Relaxed structures: Ba4Rh2AgAuN2

The Au and Ag atoms of Ba4Rh2AgAuN2 were arranged in different patterns on the sites that they share. All patterns used one cell of 20 atoms with 4 of these sites, and the atoms and the lattice relaxed.

Ba4Rh2AgAuN2 (P4/mmm), P4/mmm order with 100% unlike pairs, relaxed in r2SCAN:
{"group": "P4/mmm", "cell": {"a": 5.744, "c": 7.609}, "sites": [["Ag", "1c", 0.5, 0.5, 0], ["Au", "1d", 0.5, 0.5, 0.5], ["Ba", "4i", 0, 0.5, 0.2531], ["N", "2g", 0, 0, 0.2499], ["Rh", "1a", 0, 0, 0], ["Rh", "1b", 0, 0, 0.5]]}

Ba4Rh2AgAuN2 (P4/mmm), P4/mmm order with 100% unlike pairs, relaxed in PBEsol:
{"group": "P4/mmm", "cell": {"a": 5.65, "c": 7.548}, "sites": [["Ag", "1c", 0.5, 0.5, 0], ["Au", "1d", 0.5, 0.5, 0.5], ["Ba", "4i", 0, 0.5, 0.2533], ["N", "2g", 0, 0, 0.2499], ["Rh", "1a", 0, 0, 0], ["Rh", "1b", 0, 0, 0.5]]}

Ba4Rh2AgAuN2 (P4/mmm), P4/mmm order with 0% unlike pairs, relaxed in r2SCAN:
{"group": "P4/mmm", "cell": {"a": 8.125, "c": 3.804}, "sites": [["Ag", "1c", 0.5, 0.5, 0], ["Au", "1a", 0, 0, 0], ["Ba", "4k", 0.2465, 0.2465, 0.5], ["N", "2e", 0, 0.5, 0.5], ["Rh", "2f", 0, 0.5, 0]]}

Ba4Rh2AgAuN2 (P4/mmm), P4/mmm order with 0% unlike pairs, relaxed in PBEsol:
{"group": "P4/mmm", "cell": {"a": 7.993, "c": 3.774}, "sites": [["Ag", "1c", 0.5, 0.5, 0], ["Au", "1a", 0, 0, 0], ["Ba", "4k", 0.2463, 0.2463, 0.5], ["N", "2e", 0, 0.5, 0.5], ["Rh", "2f", 0, 0.5, 0]]}
